Relaxed structures: Pd2Ge

In Pd2Ge, one Pd atom in 18 (11-fold site) was replaced by Cu or Au. All runs used one cell of 27 atoms, in which the atoms and the lattice relaxed.

Pd2Ge (P31m), relaxed in r2SCAN+D3(BJ)-ATM:
{"group": "P31m", "cell": {"a": 6.683, "c": 3.463}, "sites": [["Ge", "1a", 0, 0, 0.0001], ["Ge", "2b", "1/3", "2/3", 0.4992], ["Pd", "3c", 0, 0.3922, 0.0002], ["Pd", "3c", 0, 0.7316, 0.5002]]}

Pd2Ge (P31m), relaxed in HSE06:
{"group": "P31m", "cell": {"a": 6.712, "c": 3.437}, "sites": [["Ge", "1a", 0, 0, 0], ["Ge", "2b", "1/3", "2/3", 0.5008], ["Pd", "3c", 0, 0.3922, 0.9997], ["Pd", "3c", 0, 0.7315, 0.4997]]}

Pd2Ge (P31m), relaxed in HSEsol:
{"group": "P31m", "cell": {"a": 6.654, "c": 3.398}, "sites": [["Ge", "1a", 0, 0, 0], ["Ge", "2b", "1/3", "2/3", 0.5008], ["Pd", "3c", 0, 0.392, 0.9997], ["Pd", "3c", 0, 0.7312, 0.4997]]}

Cu substituting for Pd (11-fold site) in Pd2Ge (P31m), 1 in 18, relaxed in r2SCAN:
27
Lattice="3.3418 -5.7882 3.4514 3.3912 5.815 3.4483 -6.7315 -0.0293 3.4483" pbc="T T T"
Pd -2.667 -0.086 3.449
Pd 1.408 2.266 3.449
Pd 1.32 -2.286 3.527
Ge 0.027 -0.048 3.491
Pd -0.953 1.651 5
Ge -3.401 1.899 5.142
Ge 0.056 3.895 5.142
Ge -0.045 -3.931 5.16
Ge -3.366 -1.957 5.221
Ge 3.427 -1.927 5.16
Pd -0.893 -1.595 5.247
Pd -4.94 -0.068 5.192
Pd 1.828 -0.024 5.247
Ge 3.378 1.937 5.221
Pd 2.529 4.244 5.192
Pd 2.424 -4.198 5.301
Ge -0.075 0.13 6.841
Pd -2.06 -3.598 6.919
Cu 1.276 -2.21 6.86
Pd 4.146 -0.015 6.919
Pd -2.643 0.083 6.884
Pd 1.249 2.33 6.884
Pd -2.022 3.503 6.859
Ge -3.329 5.766 6.905
Pd -0.855 -1.547 8.53
Pd 1.768 -0.033 8.53
Pd -0.906 1.569 8.669

Cu substituting for Pd (11-fold site) in Pd2Ge (P31m), 1 in 18, relaxed in PBEsol:
27
Lattice="3.3741 -5.8442 3.3243 3.4012 5.8574 3.3201 -6.7732 -0.0168 3.3201" pbc="T T T"
Ge 0.01 -0.018 0.014
Pd -2.666 -0.058 3.33
Pd 1.383 2.28 3.33
Pd 1.32 -2.287 3.398
Ge 0.015 -0.027 3.379
Pd -0.989 1.714 4.823
Ge -0.037 -3.971 4.961
Ge -3.391 -1.968 5.021
Ge 3.458 -1.953 4.961
Pd -0.918 -1.648 5.042
Pd -4.945 -0.055 5.019
Pd 1.886 -0.029 5.042
Ge -3.431 1.925 4.967
Ge 3.4 1.952 5.021
Ge 0.048 3.933 4.967
Pd 2.52 4.255 5.019
Pd 2.436 -4.219 5.095
Cu 1.281 -2.218 6.58
Pd -2.622 0.063 6.623
Ge -0.069 0.12 6.566
Pd 1.257 2.302 6.623
Pd -2.058 3.564 6.624
Pd -2.075 -3.651 6.66
Pd 4.199 -0.029 6.66
Pd -0.856 -1.585 8.207
Pd 1.801 -0.051 8.207
Pd -0.926 1.604 8.344

Cu substituting for Pd (11-fold site) in Pd2Ge (P31m), 1 in 18, relaxed in r2SCAN+D3(BJ)-ATM:
27
Lattice="3.344 -5.7919 3.4144 3.3884 5.8159 3.4114 -6.7309 -0.0265 3.4114" pbc="T T T"
Pd -2.666 -0.087 3.413
Pd 1.409 2.265 3.413
Pd 1.32 -2.286 3.494
Ge 0.027 -0.048 3.459
Pd -0.96 1.662 4.939
Ge -0.042 -3.934 5.108
Ge 3.428 -1.93 5.108
Pd -4.936 -0.067 5.14
Ge -3.402 1.903 5.084
Ge 0.053 3.898 5.084
Pd 2.526 4.241 5.14
Pd 2.425 -4.199 5.247
Ge -3.368 -1.956 5.169
Pd -0.897 -1.604 5.192
Pd 1.838 -0.025 5.192
Ge 3.378 1.938 5.169
Pd -2.061 -3.603 6.846
Cu 1.275 -2.208 6.779
Pd 4.151 -0.016 6.846
Pd -2.639 0.085 6.808
Ge -0.077 0.133 6.761
Pd 1.245 2.328 6.808
Pd -2.025 3.507 6.787
Ge -3.33 5.768 6.832
Pd -0.854 -1.55 8.435
Pd 1.77 -0.035 8.435
Pd -0.908 1.573 8.577

Cu substituting for Pd (11-fold site) in Pd2Ge (P31m), 1 in 18, relaxed in HSE06:
27
Lattice="3.3504 -5.8031 3.4095 3.3992 5.8292 3.4057 -6.7478 -0.0292 3.4057" pbc="T T T"
Pd -2.679 -0.056 3.406
Ge 0.016 -0.028 3.447
Pd 1.388 2.292 3.406
Pd 1.319 -2.284 3.481
Pd -0.958 1.659 4.959
Ge -0.047 -3.947 5.068
Ge 3.442 -1.932 5.068
Pd -4.949 -0.065 5.139
Ge -3.413 1.903 5.104
Ge 0.059 3.907 5.104
Pd 2.531 4.253 5.139
Pd 2.432 -4.212 5.206
Ge -3.375 -1.962 5.158
Pd -0.901 -1.596 5.17
Pd 1.833 -0.018 5.17
Ge 3.387 1.942 5.158
Pd -2.045 -3.614 6.827
Cu 1.286 -2.227 6.764
Pd 4.153 -0.036 6.827
Pd -2.641 0.071 6.806
Ge -0.073 0.126 6.758
Pd 1.259 2.323 6.806
Pd -2.028 3.512 6.791
Ge -3.333 5.773 6.823
Pd -0.85 -1.557 8.428
Pd 1.773 -0.042 8.428
Pd -0.907 1.571 8.571

Au substituting for Pd (11-fold site) in Pd2Ge (P31m), 1 in 18, relaxed in r2SCAN:
27
Lattice="3.3341 -5.7749 3.5185 3.3753 5.7966 3.5149 -6.7076 -0.0248 3.5149" pbc="T T T"
Pd 1.304 -2.259 3.537
Pd -2.656 0.004 3.514
Ge -0.005 0.008 3.529
Pd 1.325 2.302 3.514
Ge -0.041 -3.91 5.17
Ge 3.406 -1.919 5.17
Pd -0.918 1.59 5.223
Pd 2.439 -4.225 5.277
Ge -3.355 -1.948 5.304
Pd -0.91 -1.554 5.286
Pd -4.924 -0.042 5.299
Pd 1.801 0.011 5.286
Ge -3.389 1.888 5.337
Ge 3.364 1.932 5.304
Ge 0.06 3.879 5.337
Pd 2.499 4.243 5.299
Pd -2.008 -3.572 7.034
Au 1.312 -2.272 6.992
Pd -2.624 0.031 7.038
Pd 4.097 -0.047 7.034
Ge -0.052 0.09 7.009
Pd 1.286 2.288 7.038
Ge -3.317 5.746 7.041
Pd -2.018 3.495 7.053
Pd -0.862 -1.548 8.756
Pd 1.772 -0.028 8.756
Pd -0.892 1.545 8.845

Au substituting for Pd (11-fold site) in Pd2Ge (P31m), 1 in 18, relaxed in PBEsol:
27
Lattice="3.3493 -5.8012 3.414 3.3841 5.8192 3.4104 -6.7316 -0.0211 3.4104" pbc="T T T"
Pd 1.301 -2.254 3.44
Pd -2.661 0.028 3.413
Ge -0.013 0.023 3.435
Pd 1.306 2.318 3.413
Ge -0.04 -3.934 5.003
Ge 3.427 -1.933 5.003
Pd 2.444 -4.233 5.104
Pd -0.933 -1.581 5.119
Pd 1.836 0.017 5.119
Pd -0.941 1.63 5.067
Ge -3.372 -1.956 5.154
Pd -4.925 -0.038 5.161
Ge -3.406 1.901 5.189
Ge 3.38 1.942 5.154
Ge 0.056 3.901 5.189
Pd 2.495 4.246 5.161
Pd -1.999 -3.612 6.82
Au 1.31 -2.269 6.76
Pd 4.127 -0.075 6.82
Pd -2.609 0.032 6.827
Ge -0.051 0.089 6.786
Pd 1.277 2.276 6.827
Ge -3.325 5.76 6.837
Pd -2.034 3.522 6.86
Pd -0.861 -1.57 8.484
Pd 1.79 -0.04 8.484
Pd -0.902 1.562 8.596

Au substituting for Pd (11-fold site) in Pd2Ge (P31m), 1 in 18, relaxed in r2SCAN+D3(BJ)-ATM:
27
Lattice="3.3284 -5.7649 3.4975 3.3674 5.7854 3.4939 -6.694 -0.0236 3.4939" pbc="T T T"
Pd 1.302 -2.256 3.517
Pd -2.652 0.006 3.495
Ge -0.006 0.01 3.511
Pd 1.321 2.299 3.495
Ge -0.04 -3.903 5.139
Ge 3.4 -1.917 5.139
Pd 2.435 -4.218 5.244
Pd -0.918 1.591 5.193
Ge -3.349 -1.943 5.273
Pd -0.909 -1.554 5.253
Pd -4.914 -0.04 5.27
Pd 1.8 0.01 5.253
Ge -3.383 1.886 5.305
Ge 3.357 1.929 5.273
Ge 0.058 3.873 5.305
Pd 2.492 4.236 5.27
Au 1.309 -2.268 6.947
Pd -2.001 -3.565 6.99
Pd -2.618 0.029 6.995
Pd 4.088 -0.05 6.99
Ge -0.051 0.089 6.964
Pd 1.284 2.282 6.995
Pd -2.014 3.489 7.013
Ge -3.311 5.735 6.999
Pd -0.86 -1.546 8.702
Pd 1.769 -0.029 8.702
Pd -0.891 1.543 8.791

Au substituting for Pd (11-fold site) in Pd2Ge (P31m), 1 in 18, relaxed in HSE06:
27
Lattice="3.3428 -5.7899 3.4713 3.3799 5.8093 3.4677 -6.7209 -0.0224 3.4677" pbc="T T T"
Pd 1.308 -2.265 3.491
Pd -2.664 0.015 3.468
Ge -0.009 0.015 3.484
Pd 1.319 2.315 3.468
Ge -0.04 -3.924 5.092
Ge 3.419 -1.927 5.092
Pd 2.446 -4.237 5.197
Ge -3.363 -1.951 5.235
Pd -0.914 -1.559 5.21
Pd -4.932 -0.038 5.234
Pd 1.808 0.012 5.21
Pd -0.923 1.599 5.158
Ge 3.371 1.937 5.235
Pd 2.499 4.252 5.234
Ge -3.399 1.895 5.276
Ge 0.059 3.891 5.276
Pd -2.004 -3.58 6.937
Au 1.316 -2.28 6.891
Pd 4.102 -0.054 6.937
Pd -2.626 0.027 6.943
Ge -0.05 0.087 6.911
Pd 1.289 2.288 6.943
Ge -3.324 5.757 6.948
Pd -2.024 3.505 6.965
Pd -0.86 -1.553 8.635
Pd 1.775 -0.032 8.635
Pd -0.894 1.549 8.727

Au substituting for Pd (11-fold site) in Pd2Ge (P31m), 1 in 18, relaxed in HSEsol:
27
Lattice="3.3206 -5.7514 3.4226 3.3518 5.7672 3.4188 -6.6705 -0.0191 3.4188" pbc="T T T"
Pd 1.296 -2.245 3.441
Pd -2.641 0.023 3.42
Ge -0.011 0.02 3.436
Pd 1.301 2.299 3.42
Ge -0.038 -3.897 5.019
Ge 3.394 -1.916 5.019
Pd 2.428 -4.205 5.12
Pd -0.91 -1.553 5.133
Pd 1.8 0.012 5.133
Pd -0.92 1.594 5.087
Ge -3.338 -1.936 5.163
Pd -4.891 -0.035 5.163
Ge -3.375 1.885 5.204
Ge 3.346 1.922 5.163
Ge 0.055 3.865 5.204
Pd 2.476 4.218 5.163
Pd -1.984 -3.56 6.838
Au 1.306 -2.262 6.791
Pd 4.075 -0.062 6.838
Pd -2.601 0.026 6.845
Ge -0.048 0.084 6.811
Pd 1.277 2.265 6.845
Pd -2.011 3.483 6.87
Ge -3.301 5.717 6.851
Pd -0.852 -1.546 8.513
Pd 1.765 -0.035 8.513
Pd -0.889 1.54 8.606
